Crystal record: ScCo6AsP3 (P-6m2)

This crystal was built from ScRh6AsP3 (P-6; itself made from ScRh6P4 by substitution) by replacing Rh by Co.

PBE: plane-wave DFT (Quantum ESPRESSO), gave the structure
MACE-MPA-0: machine-learned potential, relaxed for itself

Computing times, on virtual CPUs of a shared server
Method | k-points | One run
PBE (Quantum ESPRESSO) | 5×5×8 | 2.1 min on 8 CPUs
SCAN (VASP) | 5×5×8 | not given
MACE-MPA-0 | n/a | under 1 s on 1 CPU
One run is the wall time to compute the 11-atom cell from scratch, at fixed geometry with those k-points, plus any analysis of its bands, orbitals and charges, which differs between methods.

The density of states is a broadened average over interpolated bands, and can be 20% or more from the value at the Fermi level itself. The properties listed below are for a state with no moment on Co. The formation energy's elemental references include orthorhombic P.

The crystal is hexagonal (P-6m2). Its primitive cell in JSON:
{"lattice_angstrom": [[6.5968, 0.0, 0.0], [-3.2984, 5.713, 0.0], [0.0, 0.0, 3.4707]], "species": ["P", "P", "P", "Sc", "As", "Co", "Co", "Co", "Co", "Co", "Co"], "fractional": [[0.188, 0.3759, 0.5], [0.188, 0.8121, 0.5], [0.6241, 0.812, 0.5], [0.0, 0.0, 0.0], [0.6667, 0.3333, 0.0], [0.4615, 0.9231, 0.0], [0.4615, 0.5385, 0.0], [0.0769, 0.5385, 0.0], [0.8062, 0.6123, 0.5], [0.8062, 0.1938, 0.5], [0.3877, 0.1938, 0.5]]}

Property | PBE | MACE-MPA-0
Formation energy (eV/atom) | −0.640 | −0.685
Volume per atom (Å³) | 11.89 | 11.86
Bulk modulus (GPa) | n/a | 197
Density of states within 0.4 eV of E_F (states/eV per atom) | 0.69 | n/a

It has no band gap in PBE, and the states at the Fermi level are mainly Co d.

At 0 K, MACE-MPA-0 finds no imaginary vibration in a supercell of 22 atoms.